Crystal record: TaWNb2Si4As4 (I4mm)

TaWNb2Si4As4 was derived from TaNbSi2P2 (P4mm) by replacing 50% of the Ta by W in an ordered pattern, then replacing P by As.

The DFT code relaxed the cell in r2SCAN, with the DFT code's soft PAW datasets, plane waves to 500 eV, Gaussian smearing of 0.1 eV. A copy was also relaxed with the hybrid HSE06, PBEsol and the machine-learned potential PET-OMat-S.

Computing times, on virtual CPUs of a shared AMD EPYC server
Method | k-points | One run
r2SCAN | 7×7×7 | 94 s on 1 CPU
PBEsol | 7×7×7 | 74 s on 1 CPU
HSE06 | 7×7×7 | 54 s on 12 CPUs
PET-OMat-S | n/a | under 1 s on 1 CPU
PBEsol+DMFT (w2dynamics) | 8×8×8 | not given
One run is the wall time to compute the 12-atom cell from scratch, at fixed geometry with those k-points, plus any analysis of its bands, orbitals and charges, which differs between methods. DMFT's k-points and times are for primitive cells, which can have fewer atoms, and one run covers its bands and all the iterations of its loop.

HSE06 tends to make a metal's bands too wide and its moments too large, so a GGA is often nearer to measurement. The density of states is a broadened average over interpolated bands, and can be 20% or more from the value at the Fermi level itself.

The crystal is tetragonal (I4mm). Its primitive cell in extended XYZ format, in Å:
12
Lattice="-3.4955 3.4955 0 -3.4955 -3.4955 0 3.4955 0 7.8213" pbc="T T T"
Si 1.748 0 5.767
Si -1.748 0 5.767
Si 0 1.748 5.767
Si 0 -1.748 5.767
As 0 0 2.688
As -3.495 0 2.742
As -1.748 -1.748 0.951
As -1.748 1.748 0.951
Nb -1.748 -1.748 3.766
Nb -1.748 1.748 3.766
W -3.495 0 7.698
Ta 0 0 7.755

Property | r2SCAN | HSE06 | PBEsol | PET-OMat-S
Formation energy (eV/atom) | −0.487 | −0.547 | −0.536 | −0.443
Volume per atom (Å³) | 15.93 | 15.71 | 15.64 | 16.15
Bulk modulus (GPa) | 170 | n/a | 175 | 157
Density of states within 0.4 eV of E_F (states/eV per atom) | 0.26 | 0.21 | 0.28 | n/a
Shear modulus (GPa) | 115 | n/a | 115 | 97
Debye temperature from elasticity (K) | 486 | n/a | 485 | 449
Highest phonon at Γ (cm⁻¹) | n/a | n/a | 489 | 460

It has no band gap in r2SCAN, and the states at the Fermi level are mainly As p, Nb d and W d. It has none in HSE06 either. Dynamical mean-field theory (PBEsol+DMFT in w2dynamics; U = 3 eV and J = 0.48 eV on Nb d; a static U of 2 eV on As p) describes the paramagnet at 600 K. Such results depend on U and J, and some true Mott insulators stay metals. The paramagnet is a Fermi liquid. It has a mass enhancement of 1.0 and no large unscreened d moment.

At 0 K, PBEsol finds no imaginary vibration at the zone centre.